Trigonal Sb8TeSe3 from first principles

Sb8TeSe3 was derived from Bi8TeSe3 (P3m1; itself made from Bi2Se by substitution) by replacing Bi by Sb.

How was it computed?
VASP relaxed the cell in rVV10, with PBE PAW potentials (Se, Sb, Te), a 450 eV cutoff, Gaussian smearing of 0.1 eV. A copy was also relaxed with LDA (our DFT code).

Computing times, on virtual CPUs of a shared Intel Xeon (Granite Rapids) server
Method | k-points | One run
rVV10 (VASP) | 8×8×1 | not given
LDA (our DFT code) | 8×8×1 | 40 s on 1 CPU
r2SCAN (our DFT code) | 8×8×1 | 57 s on 1 CPU
One run is the wall time to compute the 12-atom cell from scratch, at fixed geometry with those k-points, plus any analysis of its bands, orbitals and charges, which differs between methods.

The density of states is a broadened average over interpolated bands, and can be 20% or more from the value at the Fermi level itself. The orbitals' densities at the program's own Fermi level add up to more than the rVV10 density of states. Two such values in three are over 10% too low, and some by half. The geometry comes from the rVV10 functional, which tends to make lattice constants too large, by up to about 3%.

Where are the atoms?
Trigonal, P3m1 (No. 156), with a = 4.255 Å, c = 23.661 Å
Se 1c (2/3, 1/3, 0.2239), 1b (1/3, 2/3, 0.6269), 1b (1/3, 2/3, 0.3636)
Te 1a (0, 0, 0.7770)
Sb 1c (2/3, 1/3, 0.4612), 1a (0, 0, 0.5301), 1c (2/3, 1/3, 0.6966), 1a (0, 0, 0.2944), 1c (2/3, 1/3, 0.9531), 1a (0, 0, 0.0601), 1b (1/3, 2/3, 0.8835), 1b (1/3, 2/3, 0.1296)

What does the calculation predict?
Property | Method and value
Formation energy (eV/atom) | rVV10 gives −0.086, LDA gives −0.088
Volume per atom (Å³) | rVV10 gives 30.91, LDA gives 27.37
Density of states within 0.4 eV of E_F (states/eV per atom) | rVV10 gives 0.48, LDA gives 0.44

It has no band gap in rVV10, and the states at the Fermi level are mainly Sb p and Se p.